Relaxed structures: WMoP2Sb2

The amount of Te in WMoP2Sb2 was varied, by putting it in place of one Sb atom (next to 1 Mo, 1 P and 2 W) in cells of 36, 24 and 12 atoms. In each cell the atoms and the lattice relaxed.

WMoP2Sb2 (Cm), relaxed in r2SCAN (VASP):
{"group": "Cm", "cell": {"a": 12.042, "b": 3.285, "c": 5.445, "beta": 90.14}, "sites": [["Mo", "2a", 0.0808, 0, 0.4863], ["P", "2a", 0.0593, 0.5, 0.1373], ["P", "2a", 0.44, 0, 0.6415], ["Sb", "2a", 0.202, 0.5, 0.7997], ["Sb", "2a", 0.2983, 0, 0.3003], ["W", "2a", 0.4197, 0.5, 0.9849]]}

WMoP2Sb2 (Cm), relaxed in PBEsol (VASP):
{"group": "Cm", "cell": {"a": 11.961, "b": 3.257, "c": 5.404, "beta": 90.11}, "sites": [["Mo", "2a", 0.0804, 0, 0.4869], ["P", "2a", 0.0601, 0.5, 0.1388], ["P", "2a", 0.4396, 0, 0.641], ["Sb", "2a", 0.2037, 0.5, 0.7983], ["Sb", "2a", 0.2961, 0, 0.2992], ["W", "2a", 0.4201, 0.5, 0.9857]]}

Te substituting for Sb (next to 1 Mo, 1 P and 2 W) in WMoP2Sb2 (Cm), 8.33% Te, relaxed in r2SCAN (VASP):
36
Lattice="6.0202 -4.9345 -5.4456 -6.0202 -4.9345 5.4456 -6.0241 4.9345 -5.4501" pbc="T T T"
P -0.722 -1.638 -8.937
Sb 3.583 -3.317 -7.08
Sb -2.431 -1.644 -7.085
Sb -2.431 1.644 -7.085
P 0.692 -1.653 -6.187
W 5.062 -4.934 -5.359
W -0.975 -3.29 -5.361
W -0.974 0 -5.366
Sb 2.435 -4.934 -4.355
Sb -3.596 -3.283 -4.361
Sb -3.588 0 -4.353
P -0.668 -4.934 -3.514
P -6.742 -3.297 -3.491
P -0.722 -1.643 -3.485
P -6.751 0 -3.491
Mo -5.04 -4.934 -2.653
Mo -5.058 -1.645 -2.661
Mo -5.058 1.645 -2.661
Mo 0.977 -6.579 -2.649
Mo 0.977 -3.29 -2.649
Te -2.395 -4.934 -1.642
Sb -2.437 -1.617 -1.635
Sb -8.458 0 -1.636
P 0.708 -8.224 -0.747
P 0.726 -4.934 -0.745
P -5.328 -3.281 -0.741
P 0.708 -1.645 -0.747
P -5.318 0 -0.747
W -0.973 -6.572 0.064
W -0.973 -3.297 0.064
W -6.996 -1.645 0.084
Sb -3.595 -6.578 1.09
Sb -3.595 -3.291 1.09
Sb -9.616 -1.651 1.084
P -6.743 -3.291 1.961
Mo -5.052 -4.934 2.797

Te substituting for Sb (next to 1 Mo, 1 P and 2 W) in WMoP2Sb2 (Cm), 8.33% Te, relaxed in PBEsol (VASP):
36
Lattice="5.9799 -4.8912 -5.4073 -5.9799 -4.8912 5.4073 -5.9795 4.8912 -5.407" pbc="T T T"
P -0.718 -1.625 -8.869
Sb 3.534 -3.285 -7.023
Sb -2.436 -1.63 -7.025
Sb -2.436 1.63 -7.025
P 0.702 -1.638 -6.151
W 5.033 -4.891 -5.325
W -0.961 -3.261 -5.325
W -0.959 0 -5.329
Sb 2.44 -4.891 -4.315
Sb -3.548 -3.254 -4.32
Sb -3.541 0 -4.313
P -0.669 -4.891 -3.486
P -6.698 -3.266 -3.461
P -0.722 -1.629 -3.457
P -6.708 0 -3.461
Mo 0.966 -6.522 -2.632
Mo -5.004 -4.891 -2.631
Mo 0.966 -3.261 -2.632
Mo -5.025 -1.631 -2.641
Mo -5.025 1.631 -2.641
Te -2.407 -4.891 -1.627
Sb -2.446 -1.606 -1.616
Sb -8.424 0 -1.615
P 0.713 -8.152 -0.75
P 0.713 -1.631 -0.75
P 0.729 -4.891 -0.748
P -5.278 -3.253 -0.743
P -5.268 0 -0.749
W -0.962 -6.514 0.061
W -0.962 -3.268 0.061
W -6.941 -1.63 0.082
Sb -3.549 -6.52 1.091
Sb -3.549 -3.263 1.091
Sb -9.527 -1.637 1.087
P -6.702 -3.262 1.95
Mo -5.022 -4.891 2.775

Te substituting for Sb (next to 1 Mo, 1 P and 2 W) in WMoP2Sb2 (Cm), 12.5% Te, relaxed in r2SCAN (VASP):
24
Lattice="6.0224 4.939 -0.0003 -6.0229 1.6466 5.4482 6.0227 -1.6471 5.4482" pbc="T T T"
Sb 2.433 1.651 1.098
P -0.725 1.642 1.96
P 5.304 3.296 1.964
Mo 0.978 0 2.795
Mo 0.968 3.293 2.791
Te 3.62 -0.002 3.81
Sb -2.434 1.646 3.816
Sb 3.586 3.328 3.812
P 6.746 -0.004 4.702
P 0.698 1.658 4.706
P 6.713 3.285 4.709
P 0.701 4.939 4.704
W 5.047 1.637 5.512
W -0.97 3.293 5.538
W 11.07 3.299 5.512
W 5.05 4.941 5.537
Sb 2.433 1.643 6.54
Sb 8.448 3.294 6.537
Sb 2.427 4.935 6.538
P -0.671 1.646 7.387
P 5.302 3.295 7.409
Mo 0.975 0 8.242
Mo 0.977 3.291 8.246
Sb 3.591 3.258 9.26

Te substituting for Sb (next to 1 Mo, 1 P and 2 W) in WMoP2Sb2 (Cm), 12.5% Te, relaxed in PBEsol (VASP):
24
Lattice="5.9795 4.8944 -0.0031 -5.983 1.6322 5.4105 5.9774 -1.6324 5.4046" pbc="T T T"
Sb 2.436 1.637 1.095
P -0.726 1.627 1.949
P 5.26 3.268 1.948
Mo 0.969 0.001 2.775
Mo 0.955 3.264 2.768
Te 3.563 -0.002 3.782
Sb -2.445 1.632 3.794
Sb 3.532 3.294 3.787
P 6.704 -0.004 4.655
P 0.702 1.642 4.66
P 6.674 3.256 4.662
P 0.704 4.895 4.659
W 5.013 1.62 5.467
W -0.96 3.264 5.494
W 10.994 3.27 5.465
W 5.018 4.897 5.49
Sb 2.433 1.628 6.497
Sb 8.407 3.265 6.491
Sb 2.427 4.89 6.495
P -0.677 1.632 7.334
P 5.254 3.263 7.352
Mo 0.959 0 8.179
Mo 0.96 3.262 8.183
Sb 3.535 3.232 9.195

Te substituting for Sb (next to 1 Mo, 1 P and 2 W) in WMoP2Sb2 (Cm), 25% Te, relaxed in r2SCAN (VASP):
12
Lattice="-6.0272 -1.6477 0.0162 0.0142 3.2978 -5.455 0.0157 -3.2984 -5.4554" pbc="T T T"
Mo -5.017 -1.653 -8.102
Te -2.385 -1.647 -7.093
P -5.306 -3.306 -6.185
P -5.328 0.009 -6.186
W -0.967 -3.285 -5.374
W -0.971 -0.014 -5.37
Sb -3.586 -0.007 -4.357
Sb -3.588 -3.288 -4.348
P -0.716 -1.653 -3.472
P -0.656 1.652 -3.519
Mo -5.043 -1.643 -2.648
Sb -2.438 -1.65 -1.622

Te substituting for Sb (next to 1 Mo, 1 P and 2 W) in WMoP2Sb2 (Cm), 25% Te, relaxed in PBEsol (VASP):
12
Lattice="-5.9815 -1.6337 0.0168 0.0147 3.2698 -5.4127 0.0163 -3.2705 -5.4132" pbc="T T T"
Mo -4.983 -1.637 -8.034
Te -2.392 -1.633 -7.037
P -5.254 -3.277 -6.146
P -5.275 0.008 -6.147
W -0.951 -3.257 -5.336
W -0.954 -0.016 -5.332
Sb -3.539 -3.26 -4.307
Sb -3.537 -0.008 -4.314
P -0.659 1.639 -3.492
P -0.716 -1.639 -3.443
Mo -5.014 -1.631 -2.627
Sb -2.448 -1.636 -1.601
